Relaxed structures from a DFT study of interstitial Mn in ZrO2 (Pca21)

They can include metastable forms and reference structures, such as a clean host or a free molecule. Learned potentials proposed many of the starting structures, and made any amorphous part.

A periodic cell (MnO64Zr32, charge -3, atomic moments summing to 1.8 μB), relaxed in r2SCAN:
97
Lattice="10.5722 0 0 5.2861 -10.1442 0 5.2861 0 -10.1948" pbc="T T T"
Zr 16.168 -8.979 -10.187
Zr 13.349 -6.126 -10.172
Zr 10.71 -3.832 -10.187
Zr 8.069 -1.105 -10.185
Zr 10.943 -8.958 -10.112
Mn 13.712 -8.558 -10.108
O 14.624 -9.936 -8.938
O 19.907 -9.935 -8.929
O 11.945 -5.252 -8.872
O 17.261 -5.296 -8.908
O 9.329 -4.859 -8.916
O 14.608 -4.83 -8.903
O 12.01 -0.227 -8.894
O 6.579 -0.404 -8.812
O 16.601 -7.972 -8.359
O 8.62 -7.228 -8.35
O 13.957 -7.241 -8.361
O 8.64 -2.196 -8.351
O 13.903 -2.183 -8.352
O 11.208 -7.968 -8.254
O 5.956 -2.959 -8.318
O 11.268 -2.885 -8.341
Zr 12.981 -8.989 -7.661
Zr 18.374 -8.964 -7.664
Zr 15.685 -6.257 -7.66
Zr 7.744 -3.887 -7.655
Zr 10.396 -1.177 -7.656
Zr 10.385 -6.222 -7.628
Zr 13.039 -3.877 -7.621
Zr 5.079 -1.205 -7.633
O 9.159 -9.956 -6.372
O 14.446 -9.971 -6.392
O 9.14 -4.883 -6.365
O 14.449 -4.874 -6.352
O 11.808 -0.202 -6.384
O 6.508 -5.274 -6.343
O 11.805 -5.284 -6.335
O 6.496 -0.21 -6.321
O 7.242 -7.967 -5.84
O 12.509 -7.942 -5.773
O 15.153 -7.267 -5.842
O 9.86 -7.249 -5.812
O 7.225 -2.894 -5.807
O 12.515 -2.891 -5.809
O 4.58 -2.215 -5.793
O 9.874 -2.188 -5.809
Zr 16.029 -8.97 -5.146
Zr 10.755 -8.941 -5.094
Zr 8.089 -6.262 -5.096
Zr 13.397 -6.255 -5.073
Zr 5.455 -3.906 -5.075
Zr 10.748 -3.892 -5.082
Zr 8.091 -1.177 -5.112
Zr 13.388 -1.183 -5.108
O 9.368 -9.974 -3.86
O 14.637 -9.949 -3.857
O 6.739 -5.268 -3.788
O 12.006 -5.264 -3.793
O 9.353 -4.89 -3.827
O 14.676 -4.906 -3.792
O 6.724 -0.182 -3.816
O 11.971 -0.233 -3.843
O 5.987 -7.945 -3.394
O 11.296 -7.964 -3.258
O 8.679 -7.287 -3.321
O 13.949 -7.256 -3.255
O 6.002 -2.875 -3.268
O 11.269 -2.901 -3.266
O 3.353 -2.196 -3.288
O 8.627 -2.174 -3.271
Zr 7.751 -8.972 -2.598
Zr 13.097 -8.974 -2.557
Zr 5.131 -1.164 -2.561
Zr 10.41 -1.165 -2.568
Zr 5.17 -6.298 -2.494
Zr 10.4 -6.263 -2.547
Zr 7.764 -3.864 -2.534
Zr 13.049 -3.868 -2.525
O 14.482 -9.958 -1.309
O 9.237 -9.933 -1.322
O 11.799 -5.279 -1.257
O 6.47 -5.155 -1.256
O 3.856 -4.87 -1.26
O 9.187 -4.839 -1.293
O 1.233 -0.229 -1.319
O 6.595 -0.246 -1.285
O 7.094 -7.71 -1.043
O 12.561 -7.934 -0.769
O 9.85 -7.252 -0.726
O 4.6 -7.248 -0.677
O 1.907 -2.88 -0.731
O 7.233 -2.87 -0.689
O 4.563 -2.173 -0.747
O 9.872 -2.187 -0.714
Zr 13.406 -6.247 -0.009
Zr 10.76 -3.881 -0.003
Zr 8.14 -1.149 -0.019

A periodic cell (MnO64Zr32, charge +5, atomic moments summing to 2 μB), relaxed in r2SCAN:
97
Lattice="10.5722 0 0 5.2861 -10.1442 0 5.2861 0 -10.1948" pbc="T T T"
Zr 18.715 -6.172 -10.18
Zr 7.997 -1.396 -10.154
Zr 16.542 -8.923 -10.103
Zr 13.488 -1.257 -10.143
Mn 13.846 -8.725 -9.952
O 12.55 -9.792 -9.113
O 15.003 -9.751 -8.884
O 11.991 -5.188 -8.869
O 17.345 -5.112 -8.877
O 14.675 -4.961 -8.903
O 9.375 -4.808 -8.881
O 20.274 -10.091 -8.819
O 12.341 -0.052 -8.829
O 6.235 -2.564 -8.668
O 13.721 -7.409 -8.615
O 8.837 -7.357 -8.525
O 11.39 -2.76 -8.463
O 16.847 -7.753 -8.403
O 14.071 -2.326 -8.411
O 8.738 -2.12 -8.398
O 11.274 -7.843 -8.339
Zr 15.768 -6.224 -7.629
Zr 10.359 -6.126 -7.593
Zr 13.053 -3.862 -7.584
Zr 7.811 -3.8 -7.628
Zr 10.495 -1.173 -7.612
Zr 5.144 -1.337 -7.464
Zr 18.502 -8.846 -7.42
Zr 13.134 -8.811 -7.202
O 14.435 -4.941 -6.353
O 6.471 -0.077 -6.428
O 14.416 -10.078 -6.299
O 6.469 -5.246 -6.346
O 11.747 -5.244 -6.319
O 9.082 -4.906 -6.326
O 11.752 -0.123 -6.326
O 9.101 -10.07 -6.237
O 14.845 -7.506 -6.174
O 9.652 -7.423 -5.998
O 7.018 -2.761 -5.995
O 12.413 -2.854 -5.88
O 9.771 -2.296 -5.943
O 17.627 -7.874 -5.792
O 4.446 -2.308 -5.803
O 12.3 -7.855 -5.664
Zr 15.952 -8.965 -5.076
Zr 13.359 -6.206 -5.051
Zr 5.418 -3.926 -5.051
Zr 10.677 -3.876 -5.055
Zr 8.057 -1.26 -5.074
Zr 10.621 -8.98 -5.019
Zr 8.067 -6.257 -5.034
Zr 13.302 -1.26 -5.012
O 14.613 -10.002 -3.791
O 11.96 -5.315 -3.777
O 6.702 -5.242 -3.794
O 9.361 -4.954 -3.792
O 14.613 -4.915 -3.807
O 6.673 -0.218 -3.849
O 11.937 -0.193 -3.816
O 9.308 -9.997 -3.701
O 14.013 -7.339 -3.409
O 11.327 -2.851 -3.357
O 8.683 -2.276 -3.385
O 6.011 -7.937 -3.293
O 8.679 -7.326 -3.296
O 6.027 -2.853 -3.305
O 3.38 -2.236 -3.257
O 11.259 -8.014 -3.212
Zr 7.711 -9.001 -2.633
Zr 13.089 -9.001 -2.618
Zr 7.785 -3.877 -2.55
Zr 13.034 -3.924 -2.581
Zr 5.119 -6.265 -2.53
Zr 10.438 -6.308 -2.533
Zr 5.143 -1.22 -2.516
Zr 10.413 -1.199 -2.538
O 6.503 -5.224 -1.259
O 3.865 -4.859 -1.259
O 9.183 -4.918 -1.276
O 14.416 -9.953 -1.212
O 11.769 -5.305 -1.22
O 1.146 -0.177 -1.248
O 6.571 -0.225 -1.247
O 8.975 -9.914 -1.119
O 12.626 -7.828 -0.884
O 12.446 -2.923 -0.867
O 4.634 -7.23 -0.755
O 7.225 -2.876 -0.757
O 9.833 -2.268 -0.83
O 7.251 -7.875 -0.75
O 4.526 -2.157 -0.726
O 9.785 -7.471 -0.542
Zr 5.388 -8.96 0.001
Zr 8.02 -6.01 -0.017
Zr 10.751 -3.89 -0.008
Zr 5.461 -3.82 -0.004

A periodic cell (MnO64Zr32, charge +5, atomic moments summing to 3.8 μB), relaxed in r2SCAN:
97
Lattice="10.5722 0 0 5.2861 -10.1442 0 5.2861 0 -10.1948" pbc="T T T"
Zr 18.714 -6.171 -10.186
Zr 7.996 -1.394 -10.152
Zr 16.542 -8.927 -10.106
Zr 13.487 -1.259 -10.145
Mn 13.848 -8.72 -9.951
O 12.549 -9.787 -9.111
O 15.002 -9.743 -8.88
O 11.99 -5.189 -8.869
O 17.341 -5.116 -8.882
O 14.672 -4.949 -8.905
O 9.371 -4.813 -8.884
O 20.264 -10.092 -8.821
O 12.332 -0.061 -8.831
O 6.233 -2.567 -8.668
O 13.745 -7.393 -8.604
O 8.836 -7.364 -8.521
O 11.385 -2.765 -8.457
O 16.86 -7.754 -8.405
O 14.065 -2.319 -8.405
O 8.735 -2.121 -8.397
O 11.246 -7.846 -8.342
Zr 15.758 -6.229 -7.64
Zr 10.364 -6.122 -7.59
Zr 13.053 -3.86 -7.584
Zr 7.807 -3.806 -7.631
Zr 10.49 -1.173 -7.615
Zr 5.145 -1.335 -7.466
Zr 18.496 -8.865 -7.424
Zr 13.138 -8.81 -7.208
O 6.467 -5.253 -6.352
O 14.436 -4.943 -6.356
O 6.474 -0.078 -6.428
O 14.415 -10.075 -6.302
O 11.75 -5.243 -6.318
O 9.081 -4.902 -6.328
O 11.755 -0.128 -6.329
O 9.107 -10.069 -6.235
O 14.855 -7.504 -6.167
O 9.662 -7.412 -5.985
O 7.023 -2.766 -5.993
O 12.418 -2.858 -5.873
O 9.777 -2.288 -5.936
O 17.64 -7.886 -5.787
O 4.45 -2.307 -5.803
O 12.306 -7.857 -5.666
Zr 15.955 -8.968 -5.078
Zr 13.36 -6.207 -5.051
Zr 5.422 -3.93 -5.056
Zr 10.675 -3.875 -5.056
Zr 8.057 -1.258 -5.078
Zr 10.624 -8.979 -5.018
Zr 8.068 -6.257 -5.038
Zr 13.305 -1.26 -5.011
O 14.613 -10 -3.793
O 11.959 -5.314 -3.779
O 6.7 -5.244 -3.795
O 9.36 -4.952 -3.794
O 14.613 -4.913 -3.81
O 6.673 -0.219 -3.849
O 11.938 -0.195 -3.816
O 9.308 -9.995 -3.699
O 14.01 -7.333 -3.404
O 11.323 -2.854 -3.352
O 8.679 -2.272 -3.382
O 6.009 -7.939 -3.294
O 8.676 -7.324 -3.293
O 6.025 -2.855 -3.304
O 3.379 -2.234 -3.255
O 11.259 -8.013 -3.212
Zr 7.71 -8.999 -2.631
Zr 13.089 -9 -2.62
Zr 7.784 -3.878 -2.554
Zr 13.033 -3.924 -2.583
Zr 5.121 -6.264 -2.531
Zr 10.435 -6.307 -2.538
Zr 5.143 -1.22 -2.517
Zr 10.412 -1.199 -2.54
O 6.502 -5.222 -1.259
O 3.865 -4.857 -1.262
O 9.184 -4.919 -1.279
O 14.415 -9.953 -1.214
O 11.771 -5.308 -1.225
O 1.145 -0.177 -1.248
O 6.57 -0.225 -1.249
O 8.972 -9.91 -1.112
O 12.628 -7.831 -0.881
O 12.449 -2.923 -0.866
O 4.632 -7.229 -0.754
O 7.226 -2.879 -0.755
O 9.834 -2.267 -0.829
O 7.254 -7.871 -0.748
O 4.526 -2.154 -0.724
O 9.787 -7.473 -0.539
Zr 5.388 -8.96 0
Zr 8.022 -6.007 -0.015
Zr 10.752 -3.892 -0.014
Zr 5.457 -3.819 -0.003

A periodic cell (MnO64Zr32, charge -2, atomic moments summing to 1.1 μB), relaxed in r2SCAN:
97
Lattice="10.5722 0 0 5.2861 -10.1442 0 5.2861 0 -10.1948" pbc="T T T"
Zr 16.163 -8.979 -10.192
Zr 13.348 -6.124 -10.172
Zr 10.705 -3.838 -10.183
Zr 8.063 -1.109 -10.184
Zr 10.939 -8.963 -10.115
Mn 13.708 -8.563 -10.116
O 14.623 -9.935 -8.936
O 19.906 -9.937 -8.925
O 11.942 -5.252 -8.876
O 17.269 -5.28 -8.92
O 9.33 -4.86 -8.906
O 14.614 -4.828 -8.9
O 12.012 -0.226 -8.905
O 6.577 -0.404 -8.816
O 16.601 -7.967 -8.357
O 13.957 -7.233 -8.362
O 8.641 -2.199 -8.352
O 11.21 -7.97 -8.258
O 8.616 -7.229 -8.342
O 5.959 -2.958 -8.315
O 11.272 -2.882 -8.335
O 13.906 -2.185 -8.347
Zr 12.986 -8.988 -7.664
Zr 18.374 -8.972 -7.661
Zr 15.688 -6.256 -7.665
Zr 10.396 -1.177 -7.653
Zr 10.385 -6.231 -7.626
Zr 7.746 -3.888 -7.65
Zr 13.041 -3.884 -7.631
Zr 5.082 -1.208 -7.634
O 9.152 -9.967 -6.367
O 14.444 -9.973 -6.389
O 9.14 -4.879 -6.357
O 14.436 -4.882 -6.35
O 11.807 -0.204 -6.389
O 6.505 -5.279 -6.35
O 11.79 -5.257 -6.344
O 6.49 -0.198 -6.326
O 15.152 -7.265 -5.852
O 7.244 -7.974 -5.834
O 12.506 -7.935 -5.772
O 9.863 -7.249 -5.807
O 7.228 -2.896 -5.803
O 12.514 -2.893 -5.801
O 4.577 -2.213 -5.783
O 9.876 -2.19 -5.813
Zr 16.027 -8.966 -5.154
Zr 10.75 -8.944 -5.091
Zr 8.09 -6.268 -5.094
Zr 13.398 -6.262 -5.075
Zr 5.454 -3.911 -5.078
Zr 10.735 -3.89 -5.082
Zr 8.089 -1.178 -5.115
Zr 13.387 -1.193 -5.096
O 9.376 -9.982 -3.855
O 14.646 -9.953 -3.856
O 11.98 -0.215 -3.853
O 6.747 -5.257 -3.792
O 12.017 -5.256 -3.805
O 9.364 -4.891 -3.818
O 14.683 -4.911 -3.786
O 6.727 -0.185 -3.818
O 5.984 -7.94 -3.396
O 11.3 -7.964 -3.255
O 8.68 -7.285 -3.317
O 13.951 -7.261 -3.259
O 6.003 -2.873 -3.268
O 11.273 -2.893 -3.268
O 3.354 -2.201 -3.273
O 8.633 -2.18 -3.28
Zr 7.755 -8.969 -2.595
Zr 13.099 -8.977 -2.564
Zr 5.133 -1.169 -2.554
Zr 10.414 -1.167 -2.569
Zr 5.17 -6.302 -2.49
Zr 10.405 -6.267 -2.544
Zr 7.77 -3.86 -2.534
Zr 13.052 -3.885 -2.525
O 14.472 -9.964 -1.309
O 9.234 -9.93 -1.321
O 11.799 -5.277 -1.264
O 6.464 -5.142 -1.268
O 3.853 -4.873 -1.254
O 9.184 -4.836 -1.291
O 1.228 -0.225 -1.33
O 6.59 -0.232 -1.293
O 7.088 -7.703 -1.043
O 12.559 -7.935 -0.766
O 4.597 -7.246 -0.674
O 9.846 -7.25 -0.726
O 1.908 -2.882 -0.733
O 7.234 -2.867 -0.685
O 4.572 -2.164 -0.729
O 9.873 -2.185 -0.718
Zr 13.405 -6.256 -0.004
Zr 10.759 -3.877 -0.008
Zr 8.142 -1.156 -0.022

A periodic cell (MnO64Zr32, atomic moments summing to 1 μB), relaxed in r2SCAN:
97
Lattice="10.5722 0 0 5.2861 -10.1442 0 5.2861 0 -10.1948" pbc="T T T"
Zr 16.225 -8.963 -10.18
Zr 16.06 -3.862 -10.192
Zr 10.712 -3.831 -10.191
Zr 10.845 -8.966 -10.134
Zr 8.06 -1.125 -10.147
Mn 13.809 -8.581 -10.023
O 14.657 -9.947 -8.912
O 19.908 -9.942 -8.905
O 17.282 -5.28 -8.92
O 11.976 -5.239 -8.909
O 9.354 -4.87 -8.915
O 14.623 -4.87 -8.919
O 12.033 -0.208 -8.894
O 6.57 -0.409 -8.808
O 13.871 -7.324 -8.517
O 16.605 -7.954 -8.356
O 8.631 -7.245 -8.359
O 11.274 -2.879 -8.353
O 8.642 -2.202 -8.35
O 13.912 -2.204 -8.365
O 11.241 -7.983 -8.319
O 5.961 -2.967 -8.307
Zr 15.695 -6.257 -7.674
Zr 12.97 -9.051 -7.627
Zr 18.382 -8.966 -7.626
Zr 10.399 -6.254 -7.642
Zr 7.76 -3.895 -7.646
Zr 13.038 -3.881 -7.628
Zr 5.073 -1.225 -7.622
Zr 10.41 -1.192 -7.632
O 14.423 -9.992 -6.365
O 6.489 -5.297 -6.375
O 11.782 -5.265 -6.359
O 9.142 -4.895 -6.368
O 14.426 -4.909 -6.377
O 11.787 -0.197 -6.373
O 9.141 -9.984 -6.339
O 6.476 -0.214 -6.315
O 15.12 -7.293 -5.908
O 7.23 -7.977 -5.798
O 12.488 -7.948 -5.807
O 9.852 -7.275 -5.831
O 7.228 -2.916 -5.792
O 12.506 -2.895 -5.811
O 4.558 -2.227 -5.782
O 9.867 -2.202 -5.814
Zr 10.74 -8.952 -5.076
Zr 16.002 -8.966 -5.145
Zr 8.093 -6.261 -5.106
Zr 13.376 -6.266 -5.095
Zr 5.445 -3.918 -5.101
Zr 10.727 -3.897 -5.091
Zr 8.082 -1.2 -5.09
Zr 13.374 -1.208 -5.086
O 9.353 -9.964 -3.801
O 14.652 -9.958 -3.83
O 6.722 -5.252 -3.814
O 12.007 -5.258 -3.813
O 9.355 -4.888 -3.824
O 14.654 -4.893 -3.812
O 6.72 -0.182 -3.807
O 11.98 -0.197 -3.844
O 11.305 -7.951 -3.264
O 5.995 -7.938 -3.346
O 8.676 -7.266 -3.307
O 13.958 -7.267 -3.294
O 5.994 -2.855 -3.277
O 11.279 -2.879 -3.273
O 8.645 -2.169 -3.259
O 3.349 -2.179 -3.249
Zr 7.741 -8.946 -2.664
Zr 13.103 -8.973 -2.571
Zr 10.429 -6.254 -2.552
Zr 7.764 -3.854 -2.571
Zr 5.141 -6.266 -2.525
Zr 13.046 -3.879 -2.538
Zr 5.135 -1.185 -2.543
Zr 10.428 -1.167 -2.542
O 14.474 -9.947 -1.279
O 11.808 -5.258 -1.265
O 6.495 -5.175 -1.282
O 3.872 -4.858 -1.267
O 9.19 -4.799 -1.302
O 1.251 -0.157 -1.298
O 6.57 -0.22 -1.286
O 9.138 -9.828 -1.241
O 7.173 -7.767 -0.914
O 12.57 -7.921 -0.776
O 4.61 -7.246 -0.704
O 9.861 -7.227 -0.717
O 1.921 -2.864 -0.728
O 7.23 -2.873 -0.706
O 9.891 -2.162 -0.701
O 4.573 -2.127 -0.719
Zr 13.417 -6.239 -0.003
Zr 8.087 -6.046 -0.042
Zr 8.135 -1.169 -0.012

A periodic cell (MnO64Zr32, atomic moments summing to 2.8 μB), relaxed in r2SCAN:
97
Lattice="10.5722 0 0 5.2861 -10.1442 0 5.2861 0 -10.1948" pbc="T T T"
Zr 16.175 -8.978 -10.184
Zr 10.719 -8.947 -10.184
Zr 8.098 -1.226 -10.188
Mn 13.682 -8.595 -10.038
O 14.649 -9.975 -8.92
O 19.926 -9.948 -8.918
O 17.272 -5.259 -8.927
O 11.974 -5.236 -8.906
O 9.348 -4.879 -8.924
O 14.63 -4.837 -8.925
O 6.68 -0.25 -8.896
O 12.036 -0.205 -8.901
O 11.257 -7.959 -8.366
O 16.6 -7.952 -8.37
O 8.636 -7.254 -8.385
O 13.917 -7.238 -8.391
O 6.004 -2.897 -8.369
O 11.287 -2.87 -8.366
O 8.656 -2.219 -8.385
O 13.932 -2.183 -8.361
Zr 10.408 -6.252 -7.653
Zr 15.685 -6.259 -7.674
Zr 7.763 -3.902 -7.653
Zr 5.127 -1.191 -7.658
Zr 13.026 -8.984 -7.575
Zr 18.368 -8.957 -7.64
Zr 13.049 -3.868 -7.637
Zr 10.416 -1.187 -7.642
O 9.155 -9.968 -6.37
O 14.44 -9.987 -6.354
O 6.499 -5.273 -6.375
O 11.789 -5.258 -6.367
O 9.144 -4.889 -6.375
O 14.438 -4.884 -6.375
O 11.798 -0.196 -6.375
O 6.492 -0.193 -6.348
O 15.132 -7.282 -5.878
O 7.23 -7.968 -5.821
O 12.48 -7.932 -5.789
O 9.851 -7.268 -5.843
O 7.23 -2.895 -5.821
O 12.512 -2.892 -5.814
O 4.582 -2.204 -5.826
O 9.868 -2.203 -5.827
Zr 16.013 -8.964 -5.137
Zr 10.728 -8.949 -5.094
Zr 8.089 -6.256 -5.113
Zr 13.388 -6.249 -5.104
Zr 5.452 -3.898 -5.108
Zr 10.731 -3.897 -5.099
Zr 8.094 -1.199 -5.09
Zr 13.39 -1.197 -5.112
O 9.352 -9.962 -3.836
O 14.653 -9.957 -3.823
O 6.723 -5.257 -3.821
O 12.005 -5.263 -3.823
O 9.355 -4.891 -3.831
O 14.661 -4.894 -3.821
O 6.716 -0.181 -3.826
O 11.99 -0.207 -3.839
O 5.993 -7.943 -3.361
O 11.285 -7.96 -3.267
O 8.662 -7.271 -3.313
O 13.949 -7.262 -3.296
O 6.01 -2.863 -3.292
O 11.282 -2.883 -3.275
O 3.364 -2.196 -3.285
O 8.654 -2.174 -3.266
Zr 7.745 -8.956 -2.643
Zr 13.079 -8.961 -2.577
Zr 10.412 -6.263 -2.555
Zr 7.763 -3.863 -2.572
Zr 13.058 -3.894 -2.57
Zr 5.137 -1.17 -2.564
Zr 10.434 -1.171 -2.55
Zr 5.145 -6.269 -2.542
O 9.172 -9.955 -1.296
O 14.459 -9.94 -1.278
O 11.792 -5.263 -1.276
O 6.486 -5.18 -1.287
O 3.858 -4.87 -1.278
O 9.186 -4.819 -1.305
O 6.568 -0.227 -1.293
O 1.244 -0.136 -1.278
O 7.068 -7.763 -0.931
O 12.537 -7.921 -0.784
O 1.93 -2.884 -0.755
O 9.819 -7.261 -0.728
O 4.557 -7.246 -0.73
O 7.246 -2.885 -0.708
O 4.589 -2.179 -0.743
O 9.898 -2.155 -0.709
Zr 13.381 -6.236 -0.016
Zr 8.086 -6.077 -0.022
Zr 5.434 -3.86 0.001
Zr 10.753 -3.873 -0.017
Zr 8.117 -1.185 -0.013

A periodic cell (MnO64Zr32, charge +2, atomic moments summing to 1 μB), relaxed in r2SCAN:
97
Lattice="10.5722 0 0 5.2861 -10.1442 0 5.2861 0 -10.1948" pbc="T T T"
Zr 16.285 -8.966 -10.178
Zr 10.708 -8.932 -10.17
Mn 13.799 -8.697 -9.943
O 12.383 -9.965 -9.094
O 14.873 -9.957 -8.931
O 20.096 -10.033 -8.869
O 11.991 -5.229 -8.917
O 17.292 -5.206 -8.92
O 9.359 -4.861 -8.921
O 14.644 -4.88 -8.93
O 12.181 -0.144 -8.892
O 13.885 -7.328 -8.529
O 6.079 -2.755 -8.486
O 16.655 -7.9 -8.39
O 8.662 -7.275 -8.429
O 11.306 -2.85 -8.409
O 8.669 -2.183 -8.4
O 13.948 -2.238 -8.369
O 11.261 -7.92 -8.315
Zr 15.714 -6.251 -7.683
Zr 7.785 -3.874 -7.658
Zr 18.408 -8.926 -7.586
Zr 10.395 -6.248 -7.649
Zr 13.033 -3.885 -7.628
Zr 10.454 -1.191 -7.634
Zr 5.08 -1.277 -7.543
Zr 13.045 -8.875 -7.435
O 6.481 -5.275 -6.388
O 11.775 -5.264 -6.363
O 9.116 -4.888 -6.365
O 14.436 -4.9 -6.384
O 6.466 -0.159 -6.42
O 11.765 -0.175 -6.362
O 9.106 -9.996 -6.307
O 14.414 -10.005 -6.35
O 15.034 -7.344 -5.98
O 9.795 -7.295 -5.856
O 7.154 -2.862 -5.882
O 9.829 -2.226 -5.861
O 7.175 -7.946 -5.812
O 12.472 -2.888 -5.837
O 4.521 -2.233 -5.803
O 12.418 -7.92 -5.709
Zr 10.669 -8.964 -5.07
Zr 15.982 -8.958 -5.126
Zr 8.074 -6.256 -5.099
Zr 13.367 -6.223 -5.089
Zr 5.44 -3.927 -5.103
Zr 10.701 -3.898 -5.099
Zr 8.075 -1.216 -5.103
Zr 13.323 -1.216 -5.067
O 6.684 -0.199 -3.857
O 9.316 -9.969 -3.776
O 14.625 -9.96 -3.821
O 11.963 -5.286 -3.814
O 6.692 -5.244 -3.831
O 9.341 -4.908 -3.824
O 14.62 -4.889 -3.833
O 11.956 -0.191 -3.84
O 5.986 -7.936 -3.321
O 8.64 -7.274 -3.294
O 13.948 -7.27 -3.32
O 5.995 -2.862 -3.304
O 11.277 -2.873 -3.307
O 3.341 -2.195 -3.257
O 8.636 -2.195 -3.31
O 11.253 -7.992 -3.234
Zr 7.719 -8.968 -2.635
Zr 13.073 -8.975 -2.6
Zr 5.115 -6.255 -2.552
Zr 10.403 -6.285 -2.561
Zr 7.764 -3.864 -2.581
Zr 13.029 -3.903 -2.581
Zr 5.135 -1.199 -2.565
Zr 10.412 -1.171 -2.552
O 11.771 -5.285 -1.268
O 6.502 -5.217 -1.293
O 3.858 -4.863 -1.286
O 9.181 -4.859 -1.307
O 1.182 -0.151 -1.289
O 6.556 -0.232 -1.293
O 9.066 -9.892 -1.205
O 14.431 -9.933 -1.249
O 12.575 -7.896 -0.813
O 7.195 -7.84 -0.799
O 12.492 -2.903 -0.788
O 4.594 -2.168 -0.752
O 9.875 -2.199 -0.764
O 9.764 -7.359 -0.655
O 4.61 -7.224 -0.733
O 7.244 -2.895 -0.732
Zr 13.395 -6.217 -0.011
Zr 8.071 -6.059 -0.048
Zr 5.444 -3.863 -0.011
Zr 10.75 -3.881 -0.03
Zr 2.819 -1.291 -0.006
Zr 8.151 -1.213 -0.003

A periodic cell (MnO64Zr32, charge +2, atomic moments summing to 2.8 μB), relaxed in r2SCAN:
97
Lattice="10.5722 0 0 5.2861 -10.1442 0 5.2861 0 -10.1948" pbc="T T T"
Zr 10.694 -8.947 -10.167
Zr 8.053 -1.278 -10.158
Mn 13.897 -8.622 -9.974
O 19.954 -9.962 -8.891
O 14.691 -9.934 -8.892
O 17.291 -5.25 -8.924
O 11.991 -5.225 -8.918
O 9.362 -4.868 -8.919
O 14.632 -4.9 -8.924
O 6.727 -0.202 -8.869
O 12.072 -0.176 -8.899
O 13.852 -7.383 -8.533
O 16.629 -7.936 -8.375
O 8.649 -7.26 -8.392
O 6.016 -2.882 -8.382
O 11.291 -2.857 -8.376
O 8.649 -2.198 -8.37
O 13.942 -2.208 -8.368
O 11.258 -7.967 -8.337
Zr 15.715 -6.263 -7.672
Zr 18.389 -8.949 -7.598
Zr 10.4 -6.257 -7.644
Zr 7.772 -3.9 -7.64
Zr 13.043 -3.869 -7.623
Zr 5.119 -1.209 -7.635
Zr 10.426 -1.192 -7.623
Zr 12.949 -8.995 -7.463
O 6.487 -5.289 -6.39
O 11.785 -5.269 -6.368
O 9.137 -4.901 -6.368
O 14.436 -4.907 -6.39
O 11.771 -0.185 -6.365
O 9.131 -9.983 -6.324
O 14.4 -10.005 -6.34
O 6.454 -0.196 -6.315
O 15.081 -7.32 -5.943
O 7.204 -7.967 -5.791
O 12.449 -7.948 -5.756
O 9.833 -7.284 -5.836
O 7.211 -2.905 -5.82
O 12.498 -2.897 -5.815
O 4.557 -2.217 -5.824
O 9.857 -2.213 -5.832
Zr 15.99 -8.965 -5.124
Zr 8.086 -6.261 -5.098
Zr 13.376 -6.237 -5.101
Zr 5.436 -3.907 -5.122
Zr 10.716 -3.903 -5.096
Zr 8.081 -1.223 -5.068
Zr 13.367 -1.218 -5.085
Zr 10.681 -8.958 -5.038
O 9.327 -9.97 -3.765
O 14.645 -9.962 -3.813
O 6.695 -5.253 -3.832
O 11.981 -5.28 -3.822
O 9.339 -4.894 -3.826
O 14.627 -4.883 -3.837
O 6.703 -0.191 -3.814
O 11.971 -0.207 -3.833
O 5.991 -7.942 -3.311
O 8.658 -7.27 -3.284
O 13.957 -7.266 -3.318
O 5.994 -2.857 -3.295
O 11.28 -2.885 -3.276
O 3.355 -2.19 -3.252
O 8.652 -2.176 -3.258
O 11.28 -7.973 -3.228
Zr 7.718 -8.962 -2.655
Zr 13.097 -8.975 -2.597
Zr 10.421 -6.26 -2.552
Zr 5.125 -6.246 -2.561
Zr 7.758 -3.863 -2.594
Zr 13.04 -3.903 -2.581
Zr 5.137 -1.204 -2.545
Zr 10.432 -1.176 -2.534
O 14.45 -9.938 -1.258
O 11.807 -5.262 -1.273
O 6.507 -5.204 -1.296
O 3.88 -4.849 -1.282
O 9.187 -4.795 -1.309
O 6.567 -0.22 -1.287
O 1.224 -0.128 -1.252
O 9.072 -9.847 -1.189
O 12.596 -7.909 -0.789
O 7.227 -7.824 -0.797
O 4.621 -7.229 -0.727
O 9.871 -7.214 -0.67
O 1.933 -2.898 -0.749
O 7.233 -2.887 -0.723
O 9.905 -2.163 -0.699
O 4.581 -2.127 -0.709
Zr 8.072 -6.01 -0.064
Zr 11.022 -8.946 -0.001
Zr 13.412 -6.208 -0.005
Zr 10.754 -3.887 -0.007
Zr 5.441 -3.845 -0.003
Zr 8.133 -1.205 -0.003
